Tetragonal YCoRuGe2 from first principles

The starting structure is a calculated one from the Open Quantum Materials Database.

Structure relaxed by PBEsol in our DFT code. Also run on that structure: the hybrid HSE06 (our DFT code). Relaxed separately: the machine-learned potential MACE-MPA-0.

Computing times, on virtual CPUs of a shared AMD EPYC server
Method | k-points | One run
PBEsol (our DFT code) | 9×9×9 | 46 s on 1 CPU
r2SCAN (VASP) | 9×9×9 | not given
rMGGAC (VASP) | 9×9×9 | not given
HSE06 (our DFT code) | 9×9×9 | 49 s on 8 CPUs
MACE-MPA-0 | n/a | under 1 s on 1 CPU
PBEsol+DMFT (w2dynamics) | 10×10×10 | not given
One run is the wall time to compute the 5-atom cell from scratch, at fixed geometry with those k-points, plus any analysis of its bands, orbitals and charges, which differs between methods. DMFT's k-points and times are for primitive cells, which can have fewer atoms, and one run covers its bands and all the iterations of its loop.

The properties listed below are for a state with no moment on Co. HSE06 tends to make a metal's bands too wide and its moments too large, so a GGA is often nearer to measurement. The density of states is a broadened average over interpolated bands, and can be 20% or more from the value at the Fermi level itself.

Formation energy (eV/atom): PBEsol gives −0.667, MACE-MPA-0 gives −0.630
Volume per atom (Å³): PBEsol gives 16.33, MACE-MPA-0 gives 17.07
Bulk modulus (GPa): PBEsol gives 147, MACE-MPA-0 gives 122
Density of states at E_F (states/eV per atom): PBEsol gives 0.44, HSE06 gives 0.32
Shear modulus (GPa): PBEsol gives 74, MACE-MPA-0 gives 54
Debye temperature from elasticity (K): PBEsol gives 398, MACE-MPA-0 gives 345
Highest phonon at Γ (cm⁻¹): PBEsol gives 317, MACE-MPA-0 gives 274

It has no band gap in PBEsol. It has none in HSE06 either. Dynamical mean-field theory (PBEsol+DMFT in w2dynamics; U = 7.3 eV and J = 0.88 eV on Co d; U = 4.7 eV and J = 0.62 eV on Ru d) describes the paramagnet at 600 K. Such results depend on U and J. The paramagnet is a Fermi liquid. It has a mass enhancement of 1.2 and no large unscreened d moment.

At 0 K, PBEsol finds no imaginary vibration at the zone centre.

data_YCoRuGe2
_symmetry_space_group_name_H-M 'I-4m2'
_symmetry_Int_Tables_number 119
_cell_length_a 4.041
_cell_length_b 4.041
_cell_length_c 9.998
_cell_angle_alpha 90
_cell_angle_beta 90
_cell_angle_gamma 90
loop_
_atom_site_label
_atom_site_fract_x
_atom_site_fract_y
_atom_site_fract_z
Co1 0 0.5 0.25
Ge1 0 0 0.3731
Y1 0 0 0
Ru1 0.5 0 0.25